Relaxed structures: MgSiAs2

Films of MgSiAs2 with (110) faces were cut to different thicknesses. Each has the bulk's composition, and bare surfaces. Indices refer to the conventional cell of the ordered crystal (I-42d). The in-plane lattice was held at the bulk's, and all atoms relaxed.

The (110) surface of MgSiAs2 (I-42d), 4.2 Å film, relaxed in PBEsol (VASP):
8
Lattice="6.7674 -0.0066 0 -1.5554 6.5863 0 0 0 15.4041" pbc="T T F"
As 3.699 2.205 6.108
As -0.08 5.667 6.794
Si 3.453 0.289 7.26
Mg 5.433 3.35 7.666
Mg 2.049 3.353 7.739
Si 0.069 0.293 8.144
As 3.304 5.664 8.61
As 0.315 2.208 9.296

The (110) surface of MgSiAs2 (I-42d), 6.3 Å film, relaxed in PBEsol (VASP):
12
Lattice="6.7674 -0.0066 0 -1.5554 6.5863 0 0 0 17.5045" pbc="T T F"
As 3.624 2.465 6.257
As -0.387 6.068 6.659
Si 3.31 0.396 7.062
Mg -0.805 3.435 7.07
As 3.127 5.683 8.389
Mg 2.895 3.061 8.752
Si -1.417 6.476 8.752
As 0.396 2.235 9.115
Si 5.584 3.267 10.443
Mg 1.684 6.577 10.435
As -0.783 5.568 10.846
As 3.642 2.487 11.248

The (110) surface of MgSiAs2 (I-42d), 8.4 Å film, relaxed in PBEsol (VASP):
16
Lattice="6.7674 -0.0066 0 -1.5554 6.5863 0 0 0 19.605" pbc="T T F"
As 3.521 2.344 6.214
As -0.444 6.034 6.6
Mg 5.776 3.428 7.044
Si 3.241 0.322 7.144
As 3.06 5.692 8.585
Mg 2.733 3.035 8.655
Si -1.462 6.501 8.671
As 0.261 2.26 8.982
As -0.516 5.553 10.623
Si -0.684 3.208 10.934
Mg 1.955 6.328 10.95
As 3.838 2.399 11.02
Si 2.463 3.615 12.461
Mg 6.554 0.135 12.561
As 0.333 2.741 13.005
As 2.743 5.637 13.391

The (110) surface of MgSiAs2 (I-42d), 10.5 Å film, relaxed in PBEsol (VASP):
20
Lattice="6.7674 -0.0066 0 -1.5554 6.5863 0 0 0 21.7054" pbc="T T F"
As 3.49 2.406 6.179
As -0.425 6.06 6.687
Mg 5.755 3.45 7.001
Si 3.264 0.39 7.131
As 3.087 5.737 8.543
Mg 2.701 3.116 8.628
Si -1.44 6.531 8.76
As 0.246 2.295 8.929
As -0.521 5.599 10.75
Si -0.712 3.241 10.853
Mg 1.983 6.461 10.853
As 3.803 2.509 10.955
As 0.428 2.525 12.777
Si 2.687 3.19 12.946
Mg -1.364 6.534 13.077
As 2.94 5.552 13.162
Si 2.973 0.023 14.574
Mg 5.776 3.478 14.704
As 3.377 2.31 15.018
As -0.493 5.928 15.527
